Relaxed structures: AgNCO

In AgNCO, one Ag atom in 6 was replaced by Li or As. All runs used one cell of 24 atoms, in which the atoms and the lattice relaxed.

AgNCO (R-3), relaxed in CAM-B3LYP:
{"group": "R-3", "cell": {"a": 15.867, "c": 5.754}, "sites": [["Ag", "18f", 0.056, 0.8505, 0.0078], ["C", "18f", 0.0525, 0.2137, 0.2668], ["N", "18f", 0.0588, 0.2446, 0.4522], ["O", "18f", 0.0553, 0.4547, 0.3155]]}

Li substituting for Ag in AgNCO (R-3), 1 in 6, relaxed in r2SCAN:
24
Lattice="-0.0108 -0.1467 5.5378 7.9997 4.544 1.7049 -7.8139 4.2051 1.7478" pbc="T T T"
C -0.726 2.761 1.343
O 2.938 2.372 1.572
Ag 5.176 3.74 1.768
N -0.964 3.199 2.408
N 2.469 2.213 2.717
C -4.928 3.488 3.465
O -1.21 3.659 3.518
Ag 2.177 7.076 3.542
O 3.933 5.148 3.559
Ag -0.466 6.16 3.58
C 2.041 2.067 3.794
N -4.517 3.548 4.558
N 4.443 5.091 4.672
C -1.958 6.572 5.037
Ag -1.965 1.729 5.373
Ag 0.772 2.42 5.404
O 1.23 4.992 5.403
O -4.065 3.598 5.716
C 4.928 5.046 5.741
N -2.294 6.153 6.079
N 1.123 5.486 6.519
O -2.632 5.741 7.194
Li -4.419 5.003 7.338
C 1.016 5.968 7.586

Li substituting for Ag in AgNCO (R-3), 1 in 6, relaxed in PBEsol:
24
Lattice="-0.0515 -0.2381 5.558 8.105 4.6587 1.5804 -7.8861 4.2116 1.7424" pbc="T T T"
C -0.631 2.77 1.174
O 3.038 2.362 1.48
Ag 5.258 3.765 1.667
N -0.863 3.252 2.234
N 2.509 2.247 2.602
O -1.102 3.732 3.325
C -5.049 3.439 3.535
Ag 2.197 7.191 3.497
O 4.006 5.199 3.555
Ag -0.424 6.285 3.563
C 2.013 2.159 3.663
N -4.703 3.531 4.656
N 4.521 5.096 4.652
C -1.997 6.614 4.902
Ag 0.765 2.439 5.245
Ag -1.829 1.43 5.385
O 1.139 5.033 5.415
C 5.025 4.996 5.722
O -4.33 3.611 5.832
N -2.377 6.192 5.939
N 1.071 5.518 6.533
O -2.741 5.784 7.037
Li -4.49 4.947 7.339
C 1 5.993 7.617
